Relaxed structures: FeSe2

Biaxial strain was applied to FeSe2 in the (100) plane. Positive strain is tensile. The atoms and the rest of the lattice relaxed, so that the only stress is the imposed one.

FeSe2 (Pnnm), relaxed in WC (Quantum ESPRESSO):
{"group": "Pnnm", "cell": {"a": 4.734, "b": 5.701, "c": 3.553}, "sites": [["Fe", "2a", 0, 0, 0], ["Se", "4g", 0.2187, 0.3667, 0]]}

FeSe2 (Pnnm), -2.4% biaxial strain in the (100) plane, relaxed in PBEsol (VASP):
{"group": "Pnnm", "cell": {"a": 4.803, "b": 5.558, "c": 3.464}, "sites": [["Fe", "2a", 0, 0, 0], ["Se", "4g", 0.217, 0.3678, 0]]}

FeSe2 (Pnnm), -2.4% biaxial strain in the (100) plane, relaxed in WC (Quantum ESPRESSO):
{"group": "Pnnm", "cell": {"a": 4.81, "b": 5.564, "c": 3.467}, "sites": [["Fe", "2a", 0, 0, 0], ["Se", "4g", 0.2171, 0.3677, 0]]}

FeSe2 (Pnnm), -1.2% biaxial strain in the (100) plane, relaxed in PBEsol (VASP):
{"group": "Pnnm", "cell": {"a": 4.763, "b": 5.626, "c": 3.506}, "sites": [["Fe", "2a", 0, 0, 0], ["Se", "4g", 0.2178, 0.3673, 0]]}

FeSe2 (Pnnm), -1.2% biaxial strain in the (100) plane, relaxed in WC (Quantum ESPRESSO):
{"group": "Pnnm", "cell": {"a": 4.771, "b": 5.632, "c": 3.51}, "sites": [["Fe", "2a", 0, 0, 0], ["Se", "4g", 0.2179, 0.3672, 0]]}

FeSe2 (Pnnm), +1.2% biaxial strain in the (100) plane, relaxed in PBEsol (VASP):
{"group": "Pnnm", "cell": {"a": 4.69, "b": 5.763, "c": 3.591}, "sites": [["Fe", "2a", 0, 0, 0], ["Se", "4g", 0.2194, 0.3664, 0]]}

FeSe2 (Pnnm), +1.2% biaxial strain in the (100) plane, relaxed in WC (Quantum ESPRESSO):
{"group": "Pnnm", "cell": {"a": 4.699, "b": 5.769, "c": 3.595}, "sites": [["Fe", "2a", 0, 0, 0], ["Se", "4g", 0.2195, 0.3663, 0]]}

FeSe2 (Pnnm), +2.4% biaxial strain in the (100) plane, relaxed in PBEsol (VASP):
{"group": "Pnnm", "cell": {"a": 4.656, "b": 5.831, "c": 3.634}, "sites": [["Fe", "2a", 0, 0, 0], ["Se", "4g", 0.2203, 0.366, 0]]}

FeSe2 (Pnnm), +2.4% biaxial strain in the (100) plane, relaxed in WC (Quantum ESPRESSO):
{"group": "Pnnm", "cell": {"a": 4.665, "b": 5.838, "c": 3.638}, "sites": [["Fe", "2a", 0, 0, 0], ["Se", "4g", 0.2203, 0.3659, 0]]}

FeSe2 (Pnnm), +2.4% biaxial strain in the (100) plane, other dimensions held, relaxed in PBEsol (VASP):
{"group": "Pnnm", "cell": {"a": 4.725, "b": 5.831, "c": 3.634}, "sites": [["Fe", "2a", 0, 0, 0], ["Se", "4g", 0.2203, 0.3664, 0]]}

FeSe2 (Pnnm), +2.4% biaxial strain in the (100) plane, other dimensions held, relaxed in WC (Quantum ESPRESSO):
{"group": "Pnnm", "cell": {"a": 4.734, "b": 5.838, "c": 3.638}, "sites": [["Fe", "2a", 0, 0, 0], ["Se", "4g", 0.2204, 0.3664, 0]]}
